Relaxed structures: Sc2S3

Sheets with different numbers of (0001) layers were taken from layered Sc2S3, stacked as in the bulk. Each sheet stands free in vacuum, and its atoms and in-plane lattice relaxed.

Sc2S3 (P-3m1), relaxed in HSE06+D3 (VASP):
{"group": "P-3m1", "cell": {"a": 3.717, "c": 9.125}, "sites": [["S", "1a", 0, 0, 0], ["S", "2d", "1/3", "2/3", 0.6812], ["Sc", "2d", "1/3", "2/3", 0.1862]]}

Sc2S3 (P-3m1), relaxed in rev-vdW-DF2 (VASP):
{"group": "P-3m1", "cell": {"a": 3.707, "c": 8.957}, "sites": [["S", "1a", 0, 0, 0], ["S", "2d", "1/3", "2/3", 0.6737], ["Sc", "2d", "1/3", "2/3", 0.1886]]}

A sheet of Sc2S3 (P-3m1), 1 layer, relaxed in HSE06+D3 (VASP):
5
Lattice="3.7164 0 0 -1.8582 3.2185 0 0 0 18.8452" pbc="T T F"
S 1.858 1.073 6.504
Sc 0 2.146 7.719
S 0 0 9.423
Sc 1.858 1.073 11.127
S 0 2.146 12.341

A sheet of Sc2S3 (P-3m1), 1 layer, relaxed in rev-vdW-DF2 (VASP):
5
Lattice="3.7047 0 0 -1.8524 3.2084 0 0 0 18.8452" pbc="T T F"
S 1.852 1.069 6.495
Sc 0 2.139 7.73
S 0 0 9.423
Sc 1.852 1.069 11.115
S 0 2.139 12.35

A sheet of Sc2S3 (P-3m1), 1 layer, relaxed in r2SCAN+D3(BJ) (VASP):
5
Lattice="3.7148 0 0 -1.8574 3.2171 0 0 0 18.8452" pbc="T T F"
S 1.857 1.072 6.5
Sc 0 2.145 7.724
S 0 0 9.423
Sc 1.857 1.072 11.121
S 0 2.145 12.345

A sheet of Sc2S3 (P-3m1), 2 layers, relaxed in HSE06+D3 (VASP):
10
Lattice="3.7169 0 0 -1.8585 3.219 0 0 0 27.7916" pbc="T T F"
S 1.858 1.073 6.429
Sc 0 2.146 7.643
S 0 0 9.345
Sc 1.858 1.073 11.046
S 0 2.146 12.254
S 1.858 1.073 15.538
Sc 0 2.146 16.746
S 0 0 18.447
Sc 1.858 1.073 20.149
S 0 2.146 21.362

A sheet of Sc2S3 (P-3m1), 2 layers, relaxed in rev-vdW-DF2 (VASP):
10
Lattice="3.7054 0 0 -1.8527 3.209 0 0 0 27.7916" pbc="T T F"
S 1.853 1.07 6.479
Sc 0 2.139 7.713
S 0 0 9.405
Sc 1.853 1.07 11.095
S 0 2.139 12.331
S 1.853 1.07 15.461
Sc 0 2.139 16.696
S 0 0 18.387
Sc 1.853 1.07 20.079
S 0 2.139 21.313

A sheet of Sc2S3 (P-3m1), 2 layers, relaxed in r2SCAN+D3(BJ) (VASP):
10
Lattice="3.7145 0 0 -1.8572 3.2168 0 0 0 27.7916" pbc="T T F"
S 1.857 1.072 6.483
Sc 0 2.145 7.706
S 0 0 9.405
Sc 1.857 1.072 11.101
S 0 2.145 12.321
S 1.857 1.072 15.47
Sc 0 2.145 16.691
S 0 0 18.387
Sc 1.857 1.072 20.085
S 0 2.145 21.309

A sheet of Sc2S3 (P-3m1), 3 layers, relaxed in HSE06+D3 (VASP):
15
Lattice="3.7159 0 0 -1.858 3.2181 0 0 0 36.738" pbc="T T F"
S 1.858 1.073 6.254
Sc 0 2.145 7.469
S 0 0 9.171
Sc 1.858 1.073 10.872
S 0 2.145 12.084
S 1.858 1.073 15.456
Sc 0 2.145 16.668
S 0 0 18.369
Sc 1.858 1.073 20.07
S 0 2.145 21.282
S 1.858 1.073 24.654
Sc 0 2.145 25.866
S 0 0 27.567
Sc 1.858 1.073 29.269
S 0 2.145 30.484

A sheet of Sc2S3 (P-3m1), 3 layers, relaxed in rev-vdW-DF2 (VASP):
15
Lattice="3.7055 0 0 -1.8528 3.2091 0 0 0 36.738" pbc="T T F"
S 1.853 1.07 6.46
Sc 0 2.139 7.695
S 0 0 9.387
Sc 1.853 1.07 11.078
S 0 2.139 12.313
S 1.853 1.07 15.443
Sc 0 2.139 16.678
S 0 0 18.369
Sc 1.853 1.07 20.06
S 0 2.139 21.295
S 1.853 1.07 24.425
Sc 0 2.139 25.66
S 0 0 27.351
Sc 1.853 1.07 29.044
S 0 2.139 30.278

A sheet of Sc2S3 (P-3m1), 3 layers, relaxed in r2SCAN+D3(BJ) (VASP):
15
Lattice="3.7146 0 0 -1.8573 3.2169 0 0 0 36.738" pbc="T T F"
S 1.857 1.072 6.476
Sc 0 2.145 7.699
S 0 0 9.397
Sc 1.857 1.072 11.093
S 0 2.145 12.314
S 1.857 1.072 15.454
Sc 0 2.145 16.674
S 0 0 18.369
Sc 1.857 1.072 20.064
S 0 2.145 21.284
S 1.857 1.072 24.424
Sc 0 2.145 25.645
S 0 0 27.341
Sc 1.857 1.072 29.039
S 0 2.145 30.262
